Trigonal LaCuNCl from first principles

LaCuNCl was derived from LaCuPCl (R3m; itself made from LaCuO2 by substitution) by replacing P by N.

PBE: plane-wave DFT (VASP), gave the structure
PBEsol0: hybrid DFT (VASP), at the PBE geometry
PET-MAD-S 1.6: machine-learned potential, relaxed for itself

Computing times, on virtual CPUs of a shared server
Method | k-points | One run
PBE (VASP) | 8×8×8 | 82 s on 1 CPU
PBEsol0 (VASP) | 4×4×4 | 5.8 min on 2 CPUs
PET-MAD-S 1.6 | n/a | under 1 s on 1 CPU
One run is the wall time to compute the 4-atom cell from scratch, at fixed geometry with those k-points, plus any analysis of its bands, orbitals and charges, which differs between methods.

The PBEsol0 k-mesh misses a band edge, which was reached by a step of 0.22 eV along the PBE bands.

data_LaCuNCl
_symmetry_space_group_name_H-M 'R3m'
_symmetry_Int_Tables_number 160
_cell_length_a 4.011
_cell_length_b 4.011
_cell_length_c 20.191
_cell_angle_alpha 90
_cell_angle_beta 90
_cell_angle_gamma 120
loop_
_atom_site_label
_atom_site_fract_x
_atom_site_fract_y
_atom_site_fract_z
N1 0 0 0.1056
Cl1 0 0 0.908
Cu1 0 0 0.0155
La1 0 0 0.4709

La has 3 N at 2.40 Å.

Property | PBE | PBEsol0 | PET-MAD-S 1.6
Band gap (eV) | 2.05 | 3.95 | n/a
Formation energy (eV/atom) | −1.124 | n/a | −1.299
Volume per atom (Å³) | 23.44 | n/a | 22.91
Bulk modulus (GPa) | n/a | n/a | 63

In PBE the gap is indirect; the valence edge is mainly Cu d and N p.

At 0 K, PET-MAD-S 1.6 finds no imaginary vibration in a supercell of 16 atoms.